Tetragonal Ti2Cr2FeSb2 from first principles

The starting structure is that of Ti4FeBi2 (I4/m), with the Ti on one of its sites replaced by Cr, and Bi replaced by Sb.

Method
VASP relaxed the atoms and the lattice in PBE, with PBE PAW potentials (Ti_pv, Cr_pv, Fe_pv, Sb), a 520 eV cutoff, Gaussian smearing of 0.1 eV and 6×6×6 k-points along the computed cell's own vectors. The spins are collinear and spin–orbit coupling is left out, so no moment has an orbital part. An atom's moment is the part within a sphere round it, so the atoms' moments needn't add up to the cell's. In a test, such moments on V to Ni lay typically 0.2 to 0.4 μB from measured ordered moments. In a test, a search of spin orders like the one below ended with antiparallel spins for three in four known antiferromagnets, and with parallel ones for seven in eight ferromagnets.

Computing times, on virtual CPUs of a shared Intel Xeon server
Method | k-points | Work | Runs | Total CPU time
PBE (VASP) | 6×6×6 | 1 cell of 14 atoms, relaxed | 10 | 16 h
A total includes any relaxation, mostly from another method's geometry, and further runs for band edges, spin states, other properties or references, whose cells and meshes can differ.

The PBE formation energy is against the pure elements, each relaxed by the same method, and has no fitted corrections. In a test on known compounds, such values lay typically 0.05 eV per atom from measured enthalpies, and over 0.18 in one case of ten. It doesn't show whether the crystal is stable against other compounds.

Structure
The crystal is tetragonal, I4/m (No. 87), with a = 10.102 Å, c = 4.658 Å. These and the sites are of the conventional cell, and the computed one has 14 atoms.

Element | Site | Position | Spin moment in PBE (μB)
Ti | 8h | 0.4177, 0.3007, 0 | −0.40
Cr | 8h | 0.2051, 0.0831, 0 | 1.64
Fe | 4e | 0, 0, 0.2412 | 1.08
Sb | 8h | 0.1408, 0.3542, 0 | −0.05

Results
Property | Method and value
Net spin moment of the 14-atom cell | PBE gives 6.88 μB
Formation energy | PBE gives −0.135 eV/atom
Volume | PBE gives 16.98 Å³ per atom

In PBE the state given has antiparallel spins that don't cancel, and no gap or one of under 0.1 eV. Its spins started with sizes of 3 μB on Cr and 3 μB on Fe. The crystal was first relaxed from a start with parallel spins, and two other patterns of signs were then tried at that geometry. The first state is the one given. The nearest other had antiparallel spins that cancel, and lay 13 meV per atom of Cr or Fe above it. An order that wasn't tried may lie lower. The relaxation kept the symmetry of the atoms and their starting spins. Any distortions of under 0.02 Å were then averaged out.